Crystal record: Co3Al2Ga (P-3m1)

This crystal was derived from CoAl (Pm-3m) by replacing 33.3% of the Al by Ga in an ordered pattern.

How was it computed?
The geometry is from r2SCAN (VASP, 450 eV cutoff) under symmetry constraints. Values from PBEsol (VASP) follow a separate relaxation.

Computing times, on virtual CPUs of a shared AMD EPYC server
Method | k-points | One run
r2SCAN (VASP) | 11×11×8 | not given
PBEsol (VASP) | 11×11×8 | not given
rSCAN (VASP) | 11×11×8 | not given
TM (VASP) | 11×11×8 | not given
HSE06 (VASP) | 10×10×6 | not given
PBEsol+DMFT (w2dynamics) | 14×14×10 | 12 min on 8 CPUs
One run is the wall time to compute the 6-atom cell from scratch, at fixed geometry with those k-points, plus any analysis of its bands, orbitals and charges, which differs between methods. HSE06 (VASP) takes its exact exchange from every second k-point along each axis. DMFT's k-points and times are for primitive cells, which can have fewer atoms, and one run covers its bands and all the iterations of its loop.

The properties listed below are for a state with no moment on Co. The thermal expansion is from quasi-harmonic theory to first order, for the perfect crystal. Against 74 measured crystals, r2SCAN's mean coefficient was typically 10% off, and one time in ten 30% or more. PBEsol's was no worse, at 9% and 21%. The phonons were computed in supercells, with k-meshes of their own and a smearing of 0.3 eV. The learned potential's expansion is only a rough guide: typically 10% off PBEsol's, and at times a third or more. A metal's electrons add a small part, which the learned potential leaves out. The heat capacity is that of harmonic phonons and any free electrons at the static lattice, with the work of expansion. Against 65 measured crystals, the heat capacity in r2SCAN or PBEsol was typically 1.5% off, and one time in ten 5% or more.

Where are the atoms?
The crystal is trigonal (P-3m1). Its primitive cell in JSON:
{"lattice_angstrom": [[2.8275, 0.0, 2.8275], [0.0, 2.8275, 2.8275], [-2.8289, -2.8289, 2.8289]], "species": ["Ga", "Al", "Al", "Co", "Co", "Co"], "fractional": [[0.3333, 0.3333, 0.8333], [0.6667, 0.6667, 0.1693], [0.0, 0.0, 0.4974], [0.0, 0.0, 0.0001], [0.3333, 0.3333, 0.3333], [0.6667, 0.6667, 0.6666]]}

What does the calculation predict?
Property | r2SCAN | PBEsol
Formation energy (eV/atom) | −0.447 | −0.537
Volume per atom (Å³) | 11.31 | 11.30
Mean linear thermal expansion coefficient at 300 K (10⁻⁶/K) | 9.20 | 9.86
Heat capacity at constant pressure at 300 K (J/(K·mol of atoms)) | 22.4 | 22.7

It has no band gap in r2SCAN, and the states at the Fermi level are mainly Co d. It has none in HSE06 either. Dynamical mean-field theory (PBEsol+DMFT in w2dynamics; U = 7.3 eV and J = 0.88 eV on Co d) describes the paramagnet at 600 K. Such results depend on U and J. The paramagnet is a Fermi liquid. It has a mass enhancement of 1.4 and no large unscreened d moment.

What is known of its stability?
At 0 K, r2SCAN finds no imaginary vibration at the zone centre.